Relaxed structures: In4Ga3P2As5

Biaxial strain was applied to In4Ga3P2As5 in the (0001) plane. Positive strain is tensile. Indices refer to the conventional cell of the ordered crystal (R3m). The atoms and the rest of the lattice relaxed, so that the only stress is the imposed one.

In4Ga3P2As5 (R3m), -2.4% biaxial strain in the (0001) plane, relaxed in PBE (VASP):
{"group": "R3m", "cell": {"a": 4.094, "c": 73.216}, "sites": [["As", "3a", 0, 0, 0.1428], ["As", "3a", 0, 0, 0.2869], ["As", "3a", 0, 0, 0.431], ["As", "3a", 0, 0, 0.7137], ["As", "3a", 0, 0, 0.8603], ["Ga", "3a", 0, 0, 0.3208], ["Ga", "3a", 0, 0, 0.4649], ["Ga", "3a", 0, 0, 0.8941], ["In", "3a", 0, 0, 0.0325], ["In", "3a", 0, 0, 0.1792], ["In", "3a", 0, 0, 0.6058], ["In", "3a", 0, 0, 0.7499], ["P", "3a", 0, 0, 0.5706], ["P", "3a", 0, 0, 0.9973]]}

In4Ga3P2As5 (R3m), -1.2% biaxial strain in the (0001) plane, relaxed in PBE (VASP):
{"group": "R3m", "cell": {"a": 4.145, "c": 72.757}, "sites": [["As", "3a", 0, 0, 0.1399], ["As", "3a", 0, 0, 0.2864], ["As", "3a", 0, 0, 0.5691], ["As", "3a", 0, 0, 0.7132], ["As", "3a", 0, 0, 0.8574], ["Ga", "3a", 0, 0, 0.1058], ["Ga", "3a", 0, 0, 0.535], ["Ga", "3a", 0, 0, 0.6792], ["In", "3a", 0, 0, 0.2499], ["In", "3a", 0, 0, 0.394], ["In", "3a", 0, 0, 0.8206], ["In", "3a", 0, 0, 0.9673], ["P", "3a", 0, 0, 0.0027], ["P", "3a", 0, 0, 0.4294]]}

In4Ga3P2As5 (R3m), +1.2% biaxial strain in the (0001) plane, relaxed in PBE (VASP):
{"group": "R3m", "cell": {"a": 4.245, "c": 71.864}, "sites": [["As", "3a", 0, 0, 0.1424], ["As", "3a", 0, 0, 0.2865], ["As", "3a", 0, 0, 0.4305], ["As", "3a", 0, 0, 0.7133], ["As", "3a", 0, 0, 0.8597], ["Ga", "3a", 0, 0, 0.321], ["Ga", "3a", 0, 0, 0.4651], ["Ga", "3a", 0, 0, 0.8943], ["In", "3a", 0, 0, 0.0331], ["In", "3a", 0, 0, 0.1797], ["In", "3a", 0, 0, 0.6064], ["In", "3a", 0, 0, 0.7504], ["P", "3a", 0, 0, 0.5705], ["P", "3a", 0, 0, 0.9972]]}

In4Ga3P2As5 (R3m), +2.4% biaxial strain in the (0001) plane, relaxed in PBE (VASP):
{"group": "R3m", "cell": {"a": 4.296, "c": 71.445}, "sites": [["As", "3a", 0, 0, 0.1423], ["As", "3a", 0, 0, 0.2863], ["As", "3a", 0, 0, 0.4303], ["As", "3a", 0, 0, 0.7132], ["As", "3a", 0, 0, 0.8595], ["Ga", "3a", 0, 0, 0.3211], ["Ga", "3a", 0, 0, 0.4651], ["Ga", "3a", 0, 0, 0.8944], ["In", "3a", 0, 0, 0.0333], ["In", "3a", 0, 0, 0.1798], ["In", "3a", 0, 0, 0.6066], ["In", "3a", 0, 0, 0.7505], ["P", "3a", 0, 0, 0.5704], ["P", "3a", 0, 0, 0.9972]]}

In4Ga3P2As5 (R3m), +2.4% biaxial strain in the (0001) plane, other dimensions held, relaxed in PBE (VASP):
{"group": "R3m", "cell": {"a": 4.296, "c": 72.306}, "sites": [["As", "3a", 0, 0, 0.1424], ["As", "3a", 0, 0, 0.2864], ["As", "3a", 0, 0, 0.4304], ["As", "3a", 0, 0, 0.7133], ["As", "3a", 0, 0, 0.8596], ["Ga", "3a", 0, 0, 0.321], ["Ga", "3a", 0, 0, 0.465], ["Ga", "3a", 0, 0, 0.8943], ["In", "3a", 0, 0, 0.0332], ["In", "3a", 0, 0, 0.1798], ["In", "3a", 0, 0, 0.6065], ["In", "3a", 0, 0, 0.7504], ["P", "3a", 0, 0, 0.5705], ["P", "3a", 0, 0, 0.9972]]}
